Triclinic CaMgZn2Se4 from first principles

This crystal was derived from MgSe (P42/mnm) by making a 1 + 1 superlattice of Mg and Zn (001) planes, then replacing 50% of the Mg by Ca in an ordered pattern, then rearranging the Zn and Mg atoms into a pattern of space group P1.

Structure relaxed by HSE06 in the program VASP. Relaxed separately: r2SCAN (VASP) and the machine-learned potential MACE-MPA-0.

Computing times, on virtual CPUs of a shared Intel Xeon server
Method | k-points | One run
HSE06 (VASP) | 2×2×2 | 4.6 min on 16 CPUs
r2SCAN (VASP) | 4×4×4 | 4.1 min on 16 CPUs
MACE-MPA-0 | n/a | under 1 s on 1 CPU
One run is the wall time to compute the 16-atom cell from scratch, at fixed geometry with those k-points, plus any analysis of its bands, orbitals and charges, which differs between methods. Semilocal runs correct the energies, forces and stresses of HSE06 (VASP) for a coarse k-mesh, and a single run's time leaves them out.

The HSE06 k-mesh is coarse, which can put its gap about 0.05 eV off.

The crystal is triclinic (P1). Its primitive cell in fractional coordinates:
a, b, c = 8.424, 8.684, 8.033 Å; α, β, γ = 107.12°, 57.98°, 118.65°
Zn 0.9868 0.8154 0.8475
Zn 0.4838 0.8124 0.8478
Zn 0.0248 0.1817 0.1534
Zn 0.93 0.6991 0.3323
Mg 0.4883 0.1693 0.1614
Mg 0.4208 0.6744 0.3333
Ca 0.6017 0.32 0.6283
Ca 0.0408 0.332 0.75
Se 0.6574 0.1258 0.7899
Se 0.1848 0.131 0.7945
Se 0.3033 0.8275 0.2143
Se 0.8137 0.8399 0.2134
Se 0.8196 0.3569 0.2157
Se 0.2508 0.3303 0.3073
Se 0.7477 0.6892 0.7006
Se 0.2457 0.6951 0.7104

At 0 K, MACE-MPA-0 finds no imaginary vibration at the zone centre.

Property | HSE06 | r2SCAN | MACE-MPA-0
Band gap (eV) | 2.54 | 2.04 | n/a
Formation energy (eV/atom) | −1.200 | −1.214 | −1.052
Volume per atom (Å³) | 27.28 | 26.82 | 27.82
Bulk modulus (GPa) | n/a | n/a | 31

In HSE06 the gap is direct in this ordered cell; the valence edge is mainly Se p; the conduction edge is mainly Zn s and Se s. The hybrid DD-r2SCANH in the program VASP has no result, as it needs a permittivity, and no sound one was reached.